Relaxed structures: WTi2Si2C5

In WTi2Si2C5, every Ti atom was replaced by Mo, Hf or Ta. Each began in the structure of WTi2Si2C5, and the atoms and the lattice relaxed within its symmetry.

WMo2Si2C5 (R3m), relaxed in PBEsol (Quantum ESPRESSO):
{"group": "R3m", "cell": {"a": 3.097, "c": 42.068}, "sites": [["C", "3a", 0, 0, 0.0052], ["C", "3a", 0, 0, 0.196], ["C", "3a", 0, 0, 0.3977], ["C", "3a", 0, 0, 0.6025], ["C", "3a", 0, 0, 0.8032], ["Mo", "3a", 0, 0, 0.4481], ["Mo", "3a", 0, 0, 0.6498], ["Si", "3a", 0, 0, 0.0513], ["Si", "3a", 0, 0, 0.8497], ["W", "3a", 0, 0, 0.2466]]}

WHf2Si2C5 (R3m), relaxed in PBEsol (Quantum ESPRESSO):
{"group": "R3m", "cell": {"a": 3.261, "c": 41.981}, "sites": [["C", "3a", 0, 0, 0.0058], ["C", "3a", 0, 0, 0.197], ["C", "3a", 0, 0, 0.3979], ["C", "3a", 0, 0, 0.5968], ["C", "3a", 0, 0, 0.8052], ["Hf", "3a", 0, 0, 0.4501], ["Hf", "3a", 0, 0, 0.6502], ["Si", "3a", 0, 0, 0.0506], ["Si", "3a", 0, 0, 0.8498], ["W", "3a", 0, 0, 0.2466]]}

WTa2Si2C5 (R3m), relaxed in PBEsol (Quantum ESPRESSO):
{"group": "R3m", "cell": {"a": 3.176, "c": 41.897}, "sites": [["C", "3a", 0, 0, 0.1966], ["C", "3a", 0, 0, 0.399], ["C", "3a", 0, 0, 0.6023], ["C", "3a", 0, 0, 0.8041], ["C", "3a", 0, 0, 0.9946], ["Si", "3a", 0, 0, 0.1501], ["Si", "3a", 0, 0, 0.9489], ["Ta", "3a", 0, 0, 0.3498], ["Ta", "3a", 0, 0, 0.551], ["W", "3a", 0, 0, 0.7535]]}

WTa2Si2C5 (R3m), held on the lattice of WTi2Si2C5, relaxed in r2SCAN (VASP):
{"group": "R3m", "cell": {"a": 3.18, "c": 41.002}, "sites": [["C", "3a", 0, 0, 0.1966], ["C", "3a", 0, 0, 0.3993], ["C", "3a", 0, 0, 0.6024], ["C", "3a", 0, 0, 0.8045], ["C", "3a", 0, 0, 0.9945], ["Si", "3a", 0, 0, 0.1501], ["Si", "3a", 0, 0, 0.9488], ["Ta", "3a", 0, 0, 0.3495], ["Ta", "3a", 0, 0, 0.5508], ["W", "3a", 0, 0, 0.7534]]}

WTa2Si2C5 (R3m), held on the lattice of WTi2Si2C5, relaxed in PBEsol (Quantum ESPRESSO):
{"group": "R3m", "cell": {"a": 3.163, "c": 40.889}, "sites": [["C", "3a", 0, 0, 0.1966], ["C", "3a", 0, 0, 0.3992], ["C", "3a", 0, 0, 0.6024], ["C", "3a", 0, 0, 0.8045], ["C", "3a", 0, 0, 0.9945], ["Si", "3a", 0, 0, 0.15], ["Si", "3a", 0, 0, 0.9487], ["Ta", "3a", 0, 0, 0.3496], ["Ta", "3a", 0, 0, 0.5509], ["W", "3a", 0, 0, 0.7536]]}
